Relaxed structures: Ag2CdSiO4

In Ag2CdSiO4, every Cd atom was replaced by Mg, Hg or Pb. Each began in the structure of Ag2CdSiO4, and the atoms and the lattice relaxed within its symmetry.

Ag2CdSiO4 (I-4), unstable to distortion according to a learned potential, relaxed in PBEsol (VASP):
{"group": "I-4", "cell": {"a": 5.838, "c": 6.147}, "sites": [["Ag", "2a", 0, 0, 0], ["Ag", "2d", 0, 0.5, 0.75], ["Cd", "2b", 0, 0, 0.5], ["O", "8g", 0.1548, 0.6707, 0.4064], ["Si", "2c", 0, 0.5, 0.25]]}

Ag2CdSiO4 (I-4), unstable to distortion according to a learned potential, relaxed in LDA (SIESTA):
{"group": "I-4", "cell": {"a": 5.777, "c": 6.012}, "sites": [["Ag", "2a", 0, 0, 0], ["Ag", "2d", 0, 0.5, 0.75], ["Cd", "2b", 0, 0, 0.5], ["O", "8g", 0.1582, 0.6724, 0.4063], ["Si", "2c", 0, 0.5, 0.25]]}

Ag2HgSiO4 (I-4), unstable to distortion according to a learned potential, relaxed in PBEsol (VASP):
{"group": "I-4", "cell": {"a": 5.922, "c": 6.08}, "sites": [["Ag", "2a", 0, 0, 0], ["Ag", "2d", 0, 0.5, 0.75], ["Hg", "2b", 0, 0, 0.5], ["O", "8g", 0.159, 0.6626, 0.4088], ["Si", "2c", 0, 0.5, 0.25]]}

Ag2HgSiO4 (I-4), unstable to distortion according to a learned potential, relaxed in LDA (SIESTA):
{"group": "I-4", "cell": {"a": 5.858, "c": 5.927}, "sites": [["Ag", "2a", 0, 0, 0], ["Ag", "2d", 0, 0.5, 0.75], ["Hg", "2b", 0, 0, 0.5], ["O", "8g", 0.1629, 0.6645, 0.4084], ["Si", "2c", 0, 0.5, 0.25]]}

Ag2PbSiO4 (I-4), unstable to distortion according to a learned potential, relaxed in PBEsol (VASP):
{"group": "I-4", "cell": {"a": 6.147, "c": 5.981}, "sites": [["Ag", "2a", 0, 0, 0], ["Ag", "2d", 0, 0.5, 0.75], ["O", "8g", 0.1444, 0.3377, 0.0863], ["Pb", "2b", 0, 0, 0.5], ["Si", "2c", 0, 0.5, 0.25]]}

Ag2PbSiO4 (I-4), unstable to distortion according to a learned potential, relaxed in LDA (SIESTA):
{"group": "I-4", "cell": {"a": 6.092, "c": 5.891}, "sites": [["Ag", "2a", 0, 0, 0], ["Ag", "2d", 0, 0.5, 0.75], ["O", "8g", 0.1442, 0.3343, 0.0864], ["Pb", "2b", 0, 0, 0.5], ["Si", "2c", 0, 0.5, 0.25]]}

Ag2MgSiO4 (I-4), held on the lattice of Ag2CdSiO4, relaxed in r2SCAN (VASP):
{"group": "I-4", "cell": {"a": 5.85, "c": 6.242}, "sites": [["Ag", "2a", 0, 0, 0], ["Ag", "2d", 0, 0.5, 0.75], ["Mg", "2b", 0, 0, 0.5], ["O", "8g", 0.1228, 0.6961, 0.4019], ["Si", "2c", 0, 0.5, 0.25]]}

Ag2MgSiO4 (I-4), held on the lattice of Ag2CdSiO4, relaxed in PBEsol (VASP):
{"group": "I-4", "cell": {"a": 5.838, "c": 6.147}, "sites": [["Ag", "2a", 0, 0, 0], ["Ag", "2d", 0, 0.5, 0.75], ["Mg", "2b", 0, 0, 0.5], ["O", "8g", 0.129, 0.6934, 0.4062], ["Si", "2c", 0, 0.5, 0.25]]}

Ag2MgSiO4 (I-4), held on the lattice of Ag2CdSiO4, relaxed in LDA (SIESTA):
{"group": "I-4", "cell": {"a": 5.777, "c": 6.013}, "sites": [["Ag", "2a", 0, 0, 0], ["Ag", "2d", 0, 0.5, 0.75], ["Mg", "2b", 0, 0, 0.5], ["O", "8g", 0.1355, 0.6929, 0.4067], ["Si", "2c", 0, 0.5, 0.25]]}
